Orthorhombic Au2TiSe3 from first principles

This crystal was modelled from Ag2SnSe3 (Imm2) by replacing Sn by Ti, then replacing Ag by Au.

How was it computed?
r2SCAN: meta-GGA DFT (our DFT code), gave the structure
HSE06: hybrid DFT (our DFT code), at the r2SCAN geometry
PBEsol: plane-wave DFT (our DFT code), relaxed for itself

Computing times, on virtual CPUs of a shared AMD EPYC server
Method | k-points | One run
r2SCAN (our DFT code) | 6×6×6 | 71 s on 1 CPU
PBEsol (our DFT code) | 6×6×6 | 42 s on 1 CPU
MS2 (VASP) | 6×6×6 | not given
mTASK (VASP) | 6×6×6 | not given
HSE06 (our DFT code) | 3×3×3 | 49 s on 1 CPU
PBE0+SOC (our DFT code) | 3×3×3 | 2.8 min on 2 CPUs
One run is the wall time to compute the 6-atom cell from scratch, at fixed geometry with those k-points, plus any analysis of its bands, orbitals and charges, which differs between methods.

A machine-learned potential finds that this structure, once disturbed, distorts and gains at least 48 meV per atom.

What does the calculation predict?
Property | r2SCAN | HSE06 | PBEsol
Band gap (eV) | 0.50 | 1.03 | 0.16
Formation energy (eV/atom) | −0.473 | n/a | −0.363
Volume per atom (Å³) | 24.80 | n/a | 23.35
Harmonic-mean hole mass (m_e) | 0.41 | n/a | n/a
Highest TO phonon at Γ (cm⁻¹) | 331 | n/a | 332

In r2SCAN the gap is indirect; the valence edge is mainly Se p and Au d; the conduction edge is mainly Ti d. PBE0 typically makes a semiconductor's gap 0.5 eV too wide. The hybrid PBE0+SOC in our DFT code disagrees on the band gap, giving 1.57 eV.

What is known of its stability?
At 0 K, r2SCAN finds a vibration that is very soft or unstable.

Where are the atoms?
The crystal is orthorhombic (Imm2). Its primitive cell in JSON:
{"lattice_angstrom": [[-4.2991, 0.0, 0.0], [0.0, 0.0, -5.7547], [2.1495, -6.0151, -2.8773]], "species": ["Se", "Se", "Se", "Au", "Au", "Ti"], "fractional": [[0.5, 0.8378, 0.0], [0.1763, 0.0802, 0.3525], [0.8237, 0.4327, 0.6475], [0.3787, 0.5697, 0.7574], [0.6213, 0.3271, 0.2426], [0.0, 0.0629, 0.0]]}

Ti has 4 Se at 2.40 to 2.51 Å.